Relaxed structures: Ba4PdZn3

One point defect at a time was put into Ba4PdZn3: Zn vacancy (site 1 of 3); Zn vacancy (site 2 of 3); Pd vacancy. The perfect cell has 32 atoms. Its lattice was held, and the atoms relaxed.

Ba4PdZn3 (Pmm2), relaxed in r2SCAN:
{"group": "Pmm2", "cell": {"a": 4.722, "b": 4.764, "c": 12.317}, "sites": [["Ba", "1a", 0, 0, 0.4815], ["Ba", "1b", 0, 0.5, 0.0019], ["Ba", "1c", 0.5, 0, 0.2106], ["Ba", "1d", 0.5, 0.5, 0.7094], ["Pd", "1b", 0, 0.5, 0.3027], ["Zn", "1a", 0, 0, 0.8054], ["Zn", "1c", 0.5, 0, 0.9062], ["Zn", "1d", 0.5, 0.5, 0.3993]]}

Ba4PdZn3 (Pmm2), relaxed in PBEsol:
{"group": "Pmm2", "cell": {"a": 4.636, "b": 4.645, "c": 12.086}, "sites": [["Ba", "1a", 0, 0, 0.9968], ["Ba", "1b", 0, 0.5, 0.2919], ["Ba", "1c", 0.5, 0, 0.5174], ["Ba", "1d", 0.5, 0.5, 0.7897], ["Pd", "1a", 0, 0, 0.6994], ["Zn", "1b", 0, 0.5, 0.5984], ["Zn", "1c", 0.5, 0, 0.1973], ["Zn", "1d", 0.5, 0.5, 0.0922]]}

A neutral Zn vacancy (site 1 of 3) in Ba4PdZn3 (Pmm2), 32-atom cell, relaxed in r2SCAN:
{"group": "Fmm2", "cell": {"a": 9.528, "b": 18.886, "c": 24.634}, "sites": [["Ba", "4a", 0, 0, 0.0128], ["Ba", "4a", 0, 0, 0.5083], ["Ba", "8b", 0.25, 0.25, 0.2502], ["Ba", "8c", 0, 0.1229, 0.1469], ["Ba", "8c", 0, 0.1282, 0.6426], ["Ba", "8c", 0, 0.25, 0.0084], ["Ba", "8d", 0.2328, 0, 0.7514], ["Ba", "16e", 0.2466, 0.1243, 0.8943], ["Pd", "8b", 0.25, 0.25, 0.0977], ["Pd", "8d", 0.2498, 0, 0.0989], ["Zn", "4a", 0, 0, 0.3462], ["Zn", "8c", 0, 0.1218, 0.2973], ["Zn", "8c", 0, 0.135, 0.792], ["Zn", "8c", 0, 0.2467, 0.3509], ["Zn", "16e", 0.2478, 0.1249, 0.0499]]}

A neutral Zn vacancy (site 1 of 3) in Ba4PdZn3 (Pmm2), 32-atom cell, relaxed in PBEsol:
{"group": "Fmm2", "cell": {"a": 9.273, "b": 18.58, "c": 24.172}, "sites": [["Ba", "4a", 0, 0, 0.012], ["Ba", "4a", 0, 0, 0.5083], ["Ba", "8b", 0.25, 0.25, 0.2497], ["Ba", "8c", 0, 0.1233, 0.1467], ["Ba", "8c", 0, 0.1281, 0.6432], ["Ba", "8c", 0, 0.2497, 0.5079], ["Ba", "8d", 0.2359, 0, 0.75], ["Ba", "16e", 0.2464, 0.1236, 0.8949], ["Pd", "8b", 0.25, 0.25, 0.099], ["Pd", "8d", 0.2494, 0, 0.1002], ["Zn", "4a", 0, 0, 0.348], ["Zn", "8c", 0, 0.1221, 0.2965], ["Zn", "8c", 0, 0.1325, 0.7922], ["Zn", "8c", 0, 0.247, 0.3516], ["Zn", "16e", 0.248, 0.1249, 0.0488]]}

A neutral Zn vacancy (site 2 of 3) in Ba4PdZn3 (Pmm2), 32-atom cell, relaxed in r2SCAN:
{"group": "Fmm2", "cell": {"a": 9.528, "b": 18.886, "c": 24.634}, "sites": [["Ba", "4a", 0, 0, 0.2709], ["Ba", "4a", 0, 0, 0.7635], ["Ba", "8b", 0.25, 0.25, 0.0203], ["Ba", "8c", 0, 0.1224, 0.6196], ["Ba", "8c", 0, 0.1267, 0.1247], ["Ba", "8c", 0, 0.249, 0.2713], ["Ba", "8d", 0.2306, 0, 0.0155], ["Ba", "16e", 0.2435, 0.1249, 0.886], ["Pd", "8c", 0, 0.1225, 0.4733], ["Pd", "8c", 0, 0.1402, 0.9838], ["Zn", "4a", 0, 0, 0.4256], ["Zn", "8b", 0.25, 0.25, 0.1727], ["Zn", "8c", 0, 0.2449, 0.4252], ["Zn", "8d", 0.2468, 0, 0.1688], ["Zn", "16e", 0.2475, 0.1252, 0.7218]]}

A neutral Zn vacancy (site 2 of 3) in Ba4PdZn3 (Pmm2), 32-atom cell, relaxed in PBEsol:
{"group": "Fmm2", "cell": {"a": 9.273, "b": 18.58, "c": 24.172}, "sites": [["Ba", "4a", 0, 0, 0.2712], ["Ba", "4a", 0, 0, 0.7651], ["Ba", "8b", 0.25, 0.25, 0.02], ["Ba", "8c", 0, 0.1224, 0.6196], ["Ba", "8c", 0, 0.1267, 0.1239], ["Ba", "8c", 0, 0.2485, 0.2718], ["Ba", "8d", 0.2321, 0, 0.0157], ["Ba", "16e", 0.2441, 0.1246, 0.8854], ["Pd", "8c", 0, 0.1228, 0.4744], ["Pd", "8c", 0, 0.1379, 0.9837], ["Zn", "4a", 0, 0, 0.4243], ["Zn", "8b", 0.25, 0.25, 0.1716], ["Zn", "8c", 0, 0.2457, 0.424], ["Zn", "8d", 0.2466, 0, 0.1684], ["Zn", "16e", 0.2473, 0.125, 0.7234]]}

A neutral Pd vacancy in Ba4PdZn3 (Pmm2), 32-atom cell, relaxed in r2SCAN:
{"group": "Fmm2", "cell": {"a": 9.528, "b": 18.886, "c": 24.634}, "sites": [["Ba", "4a", 0, 0, 0.0042], ["Ba", "4a", 0, 0, 0.4977], ["Ba", "8b", 0.25, 0.25, 0.2577], ["Ba", "8c", 0, 0.1243, 0.1466], ["Ba", "8c", 0, 0.125, 0.6446], ["Ba", "8c", 0, 0.2489, 0.0001], ["Ba", "8d", 0.2441, 0, 0.7597], ["Ba", "16e", 0.2458, 0.1288, 0.3944], ["Pd", "4a", 0, 0, 0.3485], ["Pd", "8c", 0, 0.2465, 0.3493], ["Zn", "8b", 0.25, 0.25, 0.0976], ["Zn", "8c", 0, 0.123, 0.2987], ["Zn", "8c", 0, 0.1335, 0.7969], ["Zn", "8d", 0.2482, 0, 0.5986], ["Zn", "16e", 0.2496, 0.1252, 0.5471]]}

A neutral Pd vacancy in Ba4PdZn3 (Pmm2), 32-atom cell, relaxed in PBEsol:
{"group": "Fmm2", "cell": {"a": 9.273, "b": 18.58, "c": 24.172}, "sites": [["Ba", "4a", 0, 0, 0.0034], ["Ba", "4a", 0, 0, 0.4977], ["Ba", "8b", 0.25, 0.25, 0.2577], ["Ba", "8c", 0, 0.1247, 0.1468], ["Ba", "8c", 0, 0.125, 0.6457], ["Ba", "8c", 0, 0.2488, 0.9994], ["Ba", "8d", 0.2469, 0, 0.7581], ["Ba", "16e", 0.2452, 0.1285, 0.3945], ["Pd", "4a", 0, 0, 0.3494], ["Pd", "8c", 0, 0.2477, 0.3506], ["Zn", "8b", 0.25, 0.25, 0.099], ["Zn", "8c", 0, 0.1237, 0.2977], ["Zn", "8c", 0, 0.1311, 0.7962], ["Zn", "8d", 0.2485, 0, 0.6], ["Zn", "16e", 0.2492, 0.1251, 0.5462]]}
